Relaxed structures: IrRh7

In IrRh7, every Ir atom was replaced by Zn or Au. Each began in the structure of IrRh7, and the atoms and the lattice relaxed within its symmetry.

IrRh7 (Fm-3m), relaxed in mBEEF (VASP):
{"group": "Fm-3m", "cell": {"a": 7.555}, "sites": [["Ir", "4b", 0, 0, 0.5], ["Rh", "4a", 0, 0, 0], ["Rh", "24d", 0, 0.25, 0.25]]}

IrRh7 (Fm-3m), relaxed in HSE06 (our DFT code):
{"group": "Fm-3m", "cell": {"a": 7.567}, "sites": [["Ir", "4b", 0, 0, 0.5], ["Rh", "4a", 0, 0, 0], ["Rh", "24d", 0, 0.25, 0.25]]}

IrRh7 (Fm-3m), relaxed in HSE12 (our DFT code):
{"group": "Fm-3m", "cell": {"a": 7.556}, "sites": [["Ir", "4b", 0, 0, 0.5], ["Rh", "4a", 0, 0, 0], ["Rh", "24d", 0, 0.25, 0.25]]}

IrRh7 (Fm-3m), relaxed in BLYP (SIESTA):
{"group": "Fm-3m", "cell": {"a": 7.819}, "sites": [["Ir", "4b", 0, 0, 0.5], ["Rh", "4a", 0, 0, 0], ["Rh", "24d", 0, 0.25, 0.25]]}

ZnRh7 (Fm-3m), relaxed in HSE12 (our DFT code):
{"group": "Fm-3m", "cell": {"a": 7.542}, "sites": [["Rh", "4a", 0, 0, 0], ["Rh", "24d", 0, 0.25, 0.25], ["Zn", "4b", 0, 0, 0.5]]}

AuRh7 (Fm-3m), relaxed in r2SCAN (our DFT code):
{"group": "Fm-3m", "cell": {"a": 7.682}, "sites": [["Au", "4b", 0, 0, 0.5], ["Rh", "4a", 0, 0, 0], ["Rh", "24d", 0, 0.25, 0.25]]}

AuRh7 (Fm-3m), relaxed in PBEsol (our DFT code):
{"group": "Fm-3m", "cell": {"a": 7.638}, "sites": [["Au", "4b", 0, 0, 0.5], ["Rh", "4a", 0, 0, 0], ["Rh", "24d", 0, 0.25, 0.25]]}

AuRh7 (Fm-3m), relaxed in mBEEF (VASP):
{"group": "Fm-3m", "cell": {"a": 7.631}, "sites": [["Au", "4b", 0, 0, 0.5], ["Rh", "4a", 0, 0, 0], ["Rh", "24d", 0, 0.25, 0.25]]}

AuRh7 (Fm-3m), relaxed in HSE06 (our DFT code):
{"group": "Fm-3m", "cell": {"a": 7.648}, "sites": [["Au", "4b", 0, 0, 0.5], ["Rh", "4a", 0, 0, 0], ["Rh", "24d", 0, 0.25, 0.25]]}

AuRh7 (Fm-3m), relaxed in HSE12 (our DFT code):
{"group": "Fm-3m", "cell": {"a": 7.637}, "sites": [["Au", "4b", 0, 0, 0.5], ["Rh", "4a", 0, 0, 0], ["Rh", "24d", 0, 0.25, 0.25]]}

AuRh7 (Fm-3m), relaxed in BLYP (SIESTA):
{"group": "Fm-3m", "cell": {"a": 7.909}, "sites": [["Au", "4b", 0, 0, 0.5], ["Rh", "4a", 0, 0, 0], ["Rh", "24d", 0, 0.25, 0.25]]}
